Relaxed structures: Nb5Ag

In Nb5Ag, a fraction x of the Ag atoms was replaced by Au. Every composition used one cell of 12 atoms with 2 of these sites, and the atoms and the lattice relaxed.

Nb5Ag (P2/m), relaxed in r2SCAN (VASP):
{"group": "P2/m", "cell": {"a": 4.673, "b": 3.377, "c": 7.156, "beta": 109.04}, "sites": [["Ag", "1e", 0.5, 0.5, 0], ["Nb", "1a", 0, 0, 0], ["Nb", "2m", 0.3269, 0, 0.6535], ["Nb", "2n", 0.1626, 0.5, 0.3256]]}

Nb5Ag (P2/m), relaxed in PBEsol (VASP):
{"group": "P2/m", "cell": {"a": 4.62, "b": 3.347, "c": 7.101, "beta": 108.98}, "sites": [["Ag", "1e", 0.5, 0.5, 0], ["Nb", "1a", 0, 0, 0], ["Nb", "2m", 0.3267, 0, 0.6539], ["Nb", "2n", 0.1629, 0.5, 0.3253]]}

Nb10AgAu (C2/m), relaxed in PBEsol (VASP):
{"group": "C2/m", "cell": {"a": 9.221, "b": 6.703, "c": 7.097, "beta": 108.96}, "sites": [["Ag", "2b", 0, 0.5, 0], ["Au", "2a", 0, 0, 0], ["Nb", "4e", 0.25, 0.25, 0], ["Nb", "4i", 0.1684, 0, 0.6746], ["Nb", "4i", 0.1686, 0.5, 0.6749], ["Nb", "8j", 0.0863, 0.2507, 0.3448]]}

Nb5Au (P2/m), relaxed in r2SCAN (VASP):
{"group": "P2/m", "cell": {"a": 4.646, "b": 3.395, "c": 7.136, "beta": 108.96}, "sites": [["Au", "1e", 0.5, 0.5, 0], ["Nb", "1a", 0, 0, 0], ["Nb", "2m", 0.328, 0, 0.6564], ["Nb", "2n", 0.1625, 0.5, 0.3252]]}

Nb5Au (P2/m), relaxed in PBEsol (VASP):
{"group": "P2/m", "cell": {"a": 4.596, "b": 3.367, "c": 7.081, "beta": 108.93}, "sites": [["Au", "1e", 0.5, 0.5, 0], ["Nb", "1a", 0, 0, 0], ["Nb", "2m", 0.3281, 0, 0.6565], ["Nb", "2n", 0.1623, 0.5, 0.325]]}
